Relaxed structures: ScInAl2N4

Hydrostatic pressure was applied to ScInAl2N4. The atoms and the lattice relaxed at each pressure.

ScInAl2N4 (P-4m2), relaxed in BLYP (VASP):
{"group": "P-4m2", "cell": {"a": 3.33, "c": 9.512}, "sites": [["Al", "2f", 0.5, 0.5, 0.2452], ["In", "1d", 0, 0, 0.5], ["N", "2g", 0, 0.5, 0.136], ["N", "2g", 0, 0.5, 0.6487], ["Sc", "1a", 0, 0, 0]]}

ScInAl2N4 (P-4m2), at 2.5 GPa, relaxed in r2SCAN (VASP):
{"group": "P-4m2", "cell": {"a": 3.266, "c": 9.317}, "sites": [["Al", "2f", 0.5, 0.5, 0.2466], ["In", "1d", 0, 0, 0.5], ["N", "2g", 0, 0.5, 0.1377], ["N", "2g", 0, 0.5, 0.6473], ["Sc", "1a", 0, 0, 0]]}

ScInAl2N4 (P-4m2), at 2.5 GPa, relaxed in PBEsol (Quantum ESPRESSO):
{"group": "P-4m2", "cell": {"a": 3.263, "c": 9.265}, "sites": [["Al", "2f", 0.5, 0.5, 0.246], ["In", "1d", 0, 0, 0.5], ["N", "2g", 0, 0.5, 0.136], ["N", "2g", 0, 0.5, 0.6466], ["Sc", "1a", 0, 0, 0]]}

ScInAl2N4 (P-4m2), at 2.5 GPa, relaxed in BLYP (VASP):
{"group": "P-4m2", "cell": {"a": 3.312, "c": 9.464}, "sites": [["Al", "2f", 0.5, 0.5, 0.2453], ["In", "1d", 0, 0, 0.5], ["N", "2g", 0, 0.5, 0.1362], ["N", "2g", 0, 0.5, 0.6488], ["Sc", "1a", 0, 0, 0]]}

ScInAl2N4 (P-4m2), at 2.5 GPa, relaxed in HSE06 (VASP):
{"group": "P-4m2", "cell": {"a": 3.263, "c": 9.286}, "sites": [["Al", "2f", 0.5, 0.5, 0.2469], ["In", "1d", 0, 0, 0.5], ["N", "2g", 0, 0.5, 0.1372], ["N", "2g", 0, 0.5, 0.6464], ["Sc", "1a", 0, 0, 0]]}

ScInAl2N4 (P-4m2), at 5 GPa, relaxed in BLYP (VASP):
{"group": "P-4m2", "cell": {"a": 3.295, "c": 9.416}, "sites": [["Al", "2f", 0.5, 0.5, 0.2453], ["In", "1d", 0, 0, 0.5], ["N", "2g", 0, 0.5, 0.1364], ["N", "2g", 0, 0.5, 0.6488], ["Sc", "1a", 0, 0, 0]]}

ScInAl2N4 (P-4m2), at 5 GPa, relaxed in HSE06 (VASP):
{"group": "P-4m2", "cell": {"a": 3.249, "c": 9.245}, "sites": [["Al", "2f", 0.5, 0.5, 0.2468], ["In", "1d", 0, 0, 0.5], ["N", "2g", 0, 0.5, 0.1373], ["N", "2g", 0, 0.5, 0.6465], ["Sc", "1a", 0, 0, 0]]}

ScInAl2N4 (P-4m2), at 7.5 GPa, relaxed in r2SCAN (VASP):
{"group": "P-4m2", "cell": {"a": 3.238, "c": 9.236}, "sites": [["Al", "2f", 0.5, 0.5, 0.2465], ["In", "1d", 0, 0, 0.5], ["N", "2g", 0, 0.5, 0.1379], ["N", "2g", 0, 0.5, 0.6475], ["Sc", "1a", 0, 0, 0]]}

ScInAl2N4 (P-4m2), at 7.5 GPa, relaxed in PBEsol (Quantum ESPRESSO):
{"group": "P-4m2", "cell": {"a": 3.235, "c": 9.178}, "sites": [["Al", "2f", 0.5, 0.5, 0.246], ["In", "1d", 0, 0, 0.5], ["N", "2g", 0, 0.5, 0.1362], ["N", "2g", 0, 0.5, 0.6469], ["Sc", "1a", 0, 0, 0]]}

ScInAl2N4 (P-4m2), at 7.5 GPa, relaxed in BLYP (VASP):
{"group": "P-4m2", "cell": {"a": 3.279, "c": 9.371}, "sites": [["Al", "2f", 0.5, 0.5, 0.2453], ["In", "1d", 0, 0, 0.5], ["N", "2g", 0, 0.5, 0.1365], ["N", "2g", 0, 0.5, 0.6489], ["Sc", "1a", 0, 0, 0]]}

ScInAl2N4 (P-4m2), at 7.5 GPa, relaxed in HSE06 (VASP):
{"group": "P-4m2", "cell": {"a": 3.236, "c": 9.206}, "sites": [["Al", "2f", 0.5, 0.5, 0.2468], ["In", "1d", 0, 0, 0.5], ["N", "2g", 0, 0.5, 0.1374], ["N", "2g", 0, 0.5, 0.6466], ["Sc", "1a", 0, 0, 0]]}
